Relaxed structures: MoReS2Te2

A uniaxial stress strained a sheet of MoReS2Te2 along a shortest lattice vector. Positive strain is tensile. The atoms and the rest of the lattice relaxed, so that the only stress is the imposed one.

A sheet of MoReS2Te2, relaxed in PBEsol (VASP):
6
Lattice="0 -5.7291 0 3.2414 0 0 0 0 16.5773" pbc="T T F"
S 1.621 -0.947 6.48
S 0 -3.819 6.687
Re 1.621 -2.7 8.052
Mo 0 -0.15 8.05
Te 0 -3.842 9.91
Te 1.621 -0.954 10.089

A sheet of MoReS2Te2, -2.4% uniaxial strain along a shortest lattice vector, relaxed in PBEsol (VASP):
6
Lattice="0 -5.7638 0 3.163 0 0 0 0 16.5773" pbc="T T F"
S 1.581 -0.956 6.456
S 0 -3.848 6.685
Re 1.581 -2.692 8.051
Mo 0 -0.157 8.051
Te 0 -3.872 9.914
Te 1.581 -0.964 10.112

A sheet of MoReS2Te2, -1.2% uniaxial strain along a shortest lattice vector, relaxed in PBEsol (VASP):
6
Lattice="0 -5.7466 0 3.2019 0 0 0 0 16.5773" pbc="T T F"
S 1.601 -0.951 6.467
S 0 -3.834 6.686
Re 1.601 -2.695 8.052
Mo 0 -0.155 8.051
Te 0 -3.857 9.912
Te 1.601 -0.959 10.101

A sheet of MoReS2Te2, +1.2% uniaxial strain along a shortest lattice vector, relaxed in PBEsol (VASP):
6
Lattice="0 -5.7168 0 3.2796 0 0 0 0 16.5773" pbc="T T F"
S 1.64 -0.943 6.494
S 0 -3.808 6.688
Re 1.64 -2.706 8.052
Mo 0 -0.147 8.051
Te 0 -3.83 9.905
Te 1.64 -0.952 10.078

A sheet of MoReS2Te2, +2.4% uniaxial strain along a shortest lattice vector, relaxed in PBEsol (VASP):
6
Lattice="0 -5.701 0 3.3185 0 0 0 0 16.5773" pbc="T T F"
S 1.659 -0.939 6.51
S 0 -3.794 6.689
Re 1.659 -2.714 8.052
Mo 0 -0.141 8.05
Te 0 -3.816 9.901
Te 1.659 -0.949 10.065

A sheet of MoReS2Te2, +2.4% uniaxial strain along a shortest lattice vector, other dimensions held, relaxed in PBEsol (VASP):
6
Lattice="0 -5.7325 0 3.3185 0 0 0 0 16.5773" pbc="T T F"
S 1.659 -0.945 6.512
S 0 -3.816 6.695
Re 1.659 -2.725 8.053
Mo 0 -0.143 8.052
Te 0 -3.838 9.895
Te 1.659 -0.954 10.061
